Ru2Cu7 (Immm)

Ru2Cu7 was built from Ag2Cu7 (Immm) by replacing Ag by Ru.

Structure relaxed by PBEsol in a DFT program. Relaxed separately: the machine-learned potential MACE-MPA-0.

Computing times, on virtual CPUs of a shared AMD EPYC server
Method | k-points | One run
PBEsol | 12×12×12 | 84 s on 2 CPUs
r2SCAN | 12×12×12 | 75 s on 2 CPUs
MACE-MPA-0 | n/a | under 1 s on 1 CPU
One run is the wall time to compute the 9-atom cell from scratch, at fixed geometry with those k-points, plus any analysis of its bands, orbitals and charges, which differs between methods.

The density of states is a broadened average over interpolated bands, and can be 20% or more from the value at the Fermi level itself.

The crystal is orthorhombic, Immm (No. 71), with a = 2.622 Å, b = 3.580 Å, c = 22.906 Å. Its sites are Cu 2a (0, 0, 0), 4i (0, 0, 0.1091), 4i (0, 0, 0.3387), 4i (0, 0, 0.4460); Ru 4i (0, 0, 0.2239).

Formation energy (eV/atom): PBEsol gives 0.083, MACE-MPA-0 gives 0.092
Volume per atom (Å³): PBEsol gives 11.94, MACE-MPA-0 gives 12.58
Bulk modulus (GPa): PBEsol gives 196, MACE-MPA-0 gives 151
Density of states at E_F (states/eV per atom): PBEsol gives 0.40
Shear modulus (GPa): PBEsol gives 80, MACE-MPA-0 gives 57
Debye temperature from elasticity (K): PBEsol gives 412, MACE-MPA-0 gives 352
Highest phonon at Γ (cm⁻¹): PBEsol gives 275, MACE-MPA-0 gives 215

It has no band gap in PBEsol, and the states at the Fermi level are mainly Ru d and Cu d.

At 0 K, PBEsol finds no imaginary vibration at the zone centre. In PBEsol it is unstable against its elements.